Relaxed structures: CaScCuS2Te

One point defect at a time was put into CaScCuS2Te: Te-on-S antisite; Sc vacancy; Te-on-Cu antisite. The perfect cell has 36 atoms. Its lattice was held, and the atoms relaxed.

A neutral Te-on-S antisite in CaScCuS2Te (Cmcm), 36-atom cell, relaxed in r2SCAN:
36
Lattice="5.754 6.7473 0 -5.754 6.7473 0 0 0 10.4947" pbc="T T T"
Sc 1.918 6.788 0.002
S -3.836 8.389 0.768
S -0.002 8.408 0.768
S 3.838 8.408 0.768
Ca 0.011 2.787 2.633
Te -1.894 5.334 2.566
Te 1.918 5.319 2.621
Cu -3.836 7.014 2.592
Cu 0.016 7.042 2.596
Cu 3.82 7.042 2.596
Ca -1.929 9.534 2.633
Ca 1.918 9.578 2.641
Te -0.024 12.081 2.566
S -3.836 8.335 4.446
S 0.022 8.375 4.438
S 3.814 8.375 4.438
Sc -1.828 6.78 5.204
Sc 5.664 6.78 5.204
Sc 1.918 6.734 5.254
Te -3.836 4.779 5.862
S 0.026 5.146 6.045
S 3.81 5.146 6.045
Te 0.041 1.417 7.828
Te -1.959 8.165 7.828
Ca 1.918 4.007 7.866
Cu -3.836 6.401 7.87
Cu -0.016 6.487 7.882
Cu 3.852 6.487 7.882
Te 1.918 8.176 7.883
Ca -1.858 3.885 8.104
Ca -0.06 10.632 8.104
S 0.02 5.168 9.739
S 3.816 5.168 9.739
S -3.836 5.155 9.764
Sc 0 0.042 10.489
Sc -1.918 6.789 10.489

A neutral Te-on-S antisite in CaScCuS2Te (Cmcm), 36-atom cell, relaxed in PBEsol:
36
Lattice="5.6791 6.6964 0 -5.6791 6.6964 0 0 0 10.3047" pbc="T T T"
Sc 1.893 6.751 0.001
S -3.786 8.343 0.74
S -0.004 8.366 0.741
S 3.79 8.366 0.741
Te -1.865 5.28 2.516
Cu -3.786 6.962 2.542
Te -0.028 11.976 2.516
Ca 0.011 2.745 2.593
Te 1.893 5.265 2.569
Cu 0.018 6.997 2.551
Cu 3.768 6.997 2.551
Ca -1.904 9.441 2.593
Ca 1.893 9.491 2.595
S -3.786 8.275 4.384
S 0.024 8.324 4.381
S 3.762 8.324 4.381
Sc -1.808 6.719 5.108
Sc 5.594 6.719 5.108
Sc 1.893 6.679 5.157
Te -3.786 4.706 5.721
S 0.02 5.086 5.929
S 3.766 5.086 5.929
Te 0.049 1.416 7.678
Ca 1.893 4 7.74
Cu -3.786 6.335 7.713
Cu -0.014 6.439 7.742
Cu 3.8 6.439 7.742
Te -1.942 8.112 7.678
Te 1.893 8.137 7.724
Ca -1.826 3.876 7.956
Ca -0.067 10.573 7.956
S -3.786 5.106 9.601
S 0.024 5.127 9.586
S 3.762 5.127 9.586
Sc 0 0.047 10.295
Sc -1.893 6.744 10.295

A neutral Sc vacancy in CaScCuS2Te (Cmcm), 36-atom cell, relaxed in r2SCAN:
{"group": "C2/m", "cell": {"a": 13.495, "b": 11.508, "c": 10.495, "beta": 90.0}, "sites": [["Ca", "4i", 0.1884, 0, 0.2198], ["Ca", "8j", 0.2069, 0.3373, 0.2494], ["Cu", "4i", 0.0183, 0.5, 0.2505], ["Cu", "8j", 0.0171, 0.173, 0.2441], ["S", "4i", 0.1178, 0.5, 0.4254], ["S", "4i", 0.1182, 0.5, 0.0767], ["S", "8j", 0.1172, 0.1672, 0.4214], ["S", "8j", 0.1241, 0.1863, 0.0782], ["Sc", "2c", 0, 0, 0.5], ["Sc", "4g", 0, 0.3309, 0], ["Sc", "4h", 0, 0.3319, 0.5], ["Te", "4i", 0.1006, 0, 0.752], ["Te", "8j", 0.11, 0.3372, 0.747]]}

A neutral Sc vacancy in CaScCuS2Te (Cmcm), 36-atom cell, relaxed in PBEsol:
{"group": "C2/m", "cell": {"a": 13.393, "b": 11.358, "c": 10.305, "beta": 90.0}, "sites": [["Ca", "4i", 0.1873, 0, 0.2219], ["Ca", "8j", 0.2074, 0.3374, 0.2497], ["Cu", "4i", 0.0205, 0.5, 0.251], ["Cu", "8j", 0.0189, 0.1751, 0.2461], ["S", "4i", 0.1196, 0.5, 0.4282], ["S", "4i", 0.1199, 0.5, 0.0748], ["S", "8j", 0.1192, 0.1671, 0.4241], ["S", "8j", 0.125, 0.1856, 0.0761], ["Sc", "2c", 0, 0, 0.5], ["Sc", "4g", 0, 0.3316, 0], ["Sc", "4h", 0, 0.3321, 0.5], ["Te", "4i", 0.0992, 0, 0.7564], ["Te", "8j", 0.1106, 0.3382, 0.7473]]}

A neutral Te-on-Cu antisite in CaScCuS2Te (Cmcm), 36-atom cell, relaxed in r2SCAN (doubtful: the cell, or its vacuum, may be too small for this result):
{"group": "Amm2", "cell": {"a": 10.495, "b": 11.508, "c": 13.495}, "sites": [["Ca", "2a", 0, 0, 0.5524], ["Ca", "2b", 0.5, 0, 0.124], ["Ca", "4d", 0, 0.1552, 0.0099], ["Ca", "4e", 0.5, 0.17, 0.6321], ["Cu", "2b", 0.5, 0, 0.8168], ["Cu", "4d", 0, 0.1274, 0.368], ["Cu", "4e", 0.5, 0.1612, 0.3183], ["S", "4c", 0.2046, 0, 0.9725], ["S", "4c", 0.3276, 0, 0.7143], ["S", "8f", 0.1779, 0.1651, 0.4562], ["S", "8f", 0.3273, 0.1657, 0.219], ["Sc", "4c", 0.2593, 0, 0.3383], ["Sc", "8f", 0.2525, 0.1628, 0.8357], ["Te", "2a", 0, 0, 0.2135], ["Te", "2a", 0, 0, 0.7779], ["Te", "2b", 0.5, 0, 0.4484], ["Te", "4d", 0, 0.2349, 0.7179], ["Te", "4e", 0.5, 0.1682, 0.9405]]}

A neutral Te-on-Cu antisite in CaScCuS2Te (Cmcm), 36-atom cell, relaxed in PBEsol (doubtful: the cell, or its vacuum, may be too small for this result):
{"group": "Amm2", "cell": {"a": 10.305, "b": 11.358, "c": 13.393}, "sites": [["Ca", "2a", 0, 0, 0.5565], ["Ca", "2b", 0.5, 0, 0.1238], ["Ca", "4d", 0, 0.1554, 0.0086], ["Ca", "4e", 0.5, 0.1703, 0.6325], ["Cu", "2b", 0.5, 0, 0.8146], ["Cu", "4d", 0, 0.1242, 0.3685], ["Cu", "4e", 0.5, 0.1609, 0.317], ["S", "4c", 0.2105, 0, 0.9757], ["S", "4c", 0.3249, 0, 0.7119], ["S", "8f", 0.1794, 0.165, 0.457], ["S", "8f", 0.3252, 0.1656, 0.2173], ["Sc", "4c", 0.259, 0, 0.338], ["Sc", "8f", 0.2518, 0.1628, 0.8352], ["Te", "2a", 0, 0, 0.2103], ["Te", "2a", 0, 0, 0.7887], ["Te", "2b", 0.5, 0, 0.4489], ["Te", "4d", 0, 0.2348, 0.7173], ["Te", "4e", 0.5, 0.168, 0.9402]]}
